Au2NaAg5 (Cmmm)

This crystal was built from AuAg3 (I4/mmm) by replacing 16.7% of the Ag by Na in an ordered pattern.

How was it computed?
We optimised the atoms and lattice with plane-wave PBEsol in our DFT code, keeping the symmetry. For comparison we relaxed it with the machine-learned potential PET-MAD-S 1.6, r2SCAN (our DFT code) and BEEF-vdW (VASP).

Computing times, on virtual CPUs of a shared AMD EPYC server
Method | k-points | One run
PBEsol (our DFT code) | 12×12×9 | 2.1 min on 1 CPU
BEEF-vdW (VASP) | 12×12×9 | not given
r2SCAN (our DFT code) | 12×12×9 | 56 s on 2 CPUs
PET-MAD-S 1.6 | n/a | under 1 s on 1 CPU
One run is the wall time to compute the 8-atom cell from scratch, at fixed geometry with those k-points, plus any analysis of its bands, orbitals and charges, which differs between methods.

BEEF-vdW is a GGA with nonlocal correlation for dispersion forces, fitted with surface chemistry in mind. The density of states is a broadened average over interpolated bands, and can be 20% or more from the value at the Fermi level itself. The k-mesh alone changes the proportions of a cell here by 1.7%, so axial ratios and single lattice constants are uncertain by about that much.

Where are the atoms?
data_Au2NaAg5
_symmetry_space_group_name_H-M 'Cmmm'
_symmetry_Int_Tables_number 65
_cell_length_a 5.771
_cell_length_b 8.185
_cell_length_c 5.785
_cell_angle_alpha 90
_cell_angle_beta 90
_cell_angle_gamma 90
loop_
_atom_site_label
_atom_site_fract_x
_atom_site_fract_y
_atom_site_fract_z
Na1 0 0 0
Ag1 0 0.5 0.5
Ag2 0.25 0.25 0.2533
Au1 0 0.5 0
Au2 0 0 0.5

What does the calculation predict?
Property | PBEsol | PET-MAD-S 1.6 | r2SCAN | BEEF-vdW
Formation energy (eV/atom) | −0.051 | −0.079 | −0.085 | −0.085
Volume per atom (Å³) | 17.08 | 17.75 | 17.68 | 19.08
Bulk modulus (GPa) | 105 | 86 | 92 | n/a
Density of states within 0.4 eV of E_F (states/eV per atom) | 0.26 | n/a | 0.25 | 0.27
Shear modulus (GPa) | 32 | 28 | 28 | n/a
Debye temperature from elasticity (K) | 217 | 205 | 202 | n/a

It has no band gap in PBEsol.

What is known of its stability?
At 0 K, PBEsol finds no imaginary vibration at the zone centre.